NbMoS4 (C2/m)

The starting structure is that of MoS2 (P6_3/mmc), with 1/2 of the Mo replaced by Nb in one ordered arrangement.

Method
The geometry is from PBE+D3(BJ) (GPAW, 500 eV cutoff) under symmetry constraints.

Computing times, on virtual CPUs of a shared server
Method | k-points | One run
PBE+D3(BJ) (GPAW) | 9×6×9 | 14 min on 8 CPUs
One run is the wall time to compute the 12-atom cell from scratch, at fixed geometry with those k-points, plus any analysis of its bands, orbitals and charges, which differs between methods.

The density of states is a broadened average over interpolated bands, and can be 20% or more from the value at the Fermi level itself. The orbitals' densities at the program's own Fermi level add up to more than the PBE+D3(BJ) density of states. Two such values in three are over 10% too low, and some by half. The formation energy's elemental references include the S8 molecule.

Structure
The crystal is monoclinic (C2/m). Its primitive cell in extended XYZ format, in Å:
12
Lattice="0 3.2321 0 -1.142 0 5.4828 11.0507 -1.616 5.1238" pbc="T T T"
S 9.454 0 5.783
S 0.984 0 2.126
S 6.437 0 5.156
S 4.058 0 2.766
S 8.925 1.616 8.48
S 0.455 1.616 4.823
S 5.851 1.616 7.841
S 3.471 1.616 5.45
Nb 2.713 1.616 1.527
Nb 7.195 0 9.079
Mo 7.759 1.616 6.369
Mo 2.15 0 4.238

Properties
Property | PBE+D3(BJ)
Formation energy (eV/atom) | −1.093
Volume per atom (Å³) | 17.89
Density of states within 0.4 eV of E_F (states/eV per atom) | 0.45

It has no band gap in PBE+D3(BJ), and the states at the Fermi level are mainly Mo d, Nb d and S p.